Relaxed structures: SnGe2SiO8

One point defect at a time was put into SnGe2SiO8: O vacancy (next to 1 Si); Ge vacancy (site 2 of 2); Sn-on-Ge antisite (site 2 of 2). The perfect cell has 36 atoms. Its lattice was held, and the atoms relaxed.

SnGe2SiO8 (Pmmm), relaxed in PBE (VASP):
{"group": "Pmmm", "cell": {"a": 2.945, "b": 6.338, "c": 6.456}, "sites": [["Ge", "1d", 0.5, 0, 0.5], ["Ge", "1g", 0, 0.5, 0.5], ["O", "2m", 0, 0.2808, 0], ["O", "2n", 0, 0.1928, 0.5], ["O", "2s", 0.5, 0, 0.1833], ["O", "2t", 0.5, 0.5, 0.3164], ["Si", "1a", 0, 0, 0], ["Sn", "1f", 0.5, 0.5, 0]]}

A neutral O vacancy (next to 1 Si) in SnGe2SiO8 (Pmmm), 36-atom cell, relaxed in PBE (VASP):
{"group": "Pmm2", "cell": {"a": 6.456, "b": 8.834, "c": 6.338}, "sites": [["Ge", "1c", 0.5, 0, 0.4939], ["Ge", "1d", 0.5, 0.5, 0.9998], ["Ge", "2h", 0.5, 0.1653, 0.9938], ["Ge", "2h", 0.5, 0.3328, 0.4966], ["O", "1a", 0, 0, 0.2842], ["O", "1c", 0.5, 0, 0.1874], ["O", "1c", 0.5, 0, 0.8019], ["O", "2f", 0.1837, 0.5, 0.0099], ["O", "2f", 0.3169, 0.5, 0.4948], ["O", "2g", 0, 0.3203, 0.2845], ["O", "2g", 0, 0.3397, 0.7225], ["O", "2h", 0.5, 0.3303, 0.1879], ["O", "2h", 0.5, 0.3338, 0.8053], ["O", "4i", 0.1806, 0.1594, 0.9841], ["O", "4i", 0.3169, 0.1667, 0.4971], ["Si", "1a", 0, 0, 0.027], ["Si", "2g", 0, 0.3339, 0.0046], ["Sn", "1b", 0, 0.5, 0.484], ["Sn", "2g", 0, 0.1521, 0.539]]}

A neutral Ge vacancy (site 2 of 2) in SnGe2SiO8 (Pmmm), 36-atom cell, spin-polarized, relaxed in PBE (VASP):
{"group": "Pmmm", "cell": {"a": 6.338, "b": 6.456, "c": 8.834}, "sites": [["Ge", "1g", 0, 0.5, 0.5], ["Ge", "2r", 0, 0.5, 0.1698], ["Ge", "2t", 0.5, 0.5, 0.33], ["O", "2i", 0.2775, 0, 0], ["O", "2k", 0.1809, 0.5, 0], ["O", "2n", 0, 0.183, 0.5], ["O", "2p", 0.5, 0.3165, 0.5], ["O", "4u", 0, 0.1826, 0.1677], ["O", "4v", 0.5, 0.3106, 0.1792], ["O", "4w", 0.2763, 0, 0.3347], ["O", "4x", 0.1903, 0.5, 0.3349], ["Si", "1a", 0, 0, 0], ["Si", "2q", 0, 0, 0.3326], ["Sn", "1d", 0.5, 0, 0.5], ["Sn", "2s", 0.5, 0, 0.1659]]}

A neutral Sn-on-Ge antisite (site 2 of 2) in SnGe2SiO8 (Pmmm), 36-atom cell, relaxed in PBE (VASP):
{"group": "Pmmm", "cell": {"a": 6.338, "b": 6.456, "c": 8.834}, "sites": [["Ge", "1g", 0, 0.5, 0.5], ["Ge", "2r", 0, 0.5, 0.1693], ["Ge", "2t", 0.5, 0.5, 0.3385], ["O", "2i", 0.2835, 0, 0], ["O", "2k", 0.1834, 0.5, 0], ["O", "2n", 0, 0.1838, 0.5], ["O", "2p", 0.5, 0.3157, 0.5], ["O", "4u", 0, 0.1832, 0.1664], ["O", "4v", 0.5, 0.31, 0.1816], ["O", "4w", 0.279, 0, 0.3349], ["O", "4x", 0.1922, 0.5, 0.3346], ["Si", "1a", 0, 0, 0], ["Si", "2q", 0, 0, 0.3347], ["Sn", "1d", 0.5, 0, 0.5], ["Sn", "1f", 0.5, 0.5, 0], ["Sn", "2s", 0.5, 0, 0.1694]]}
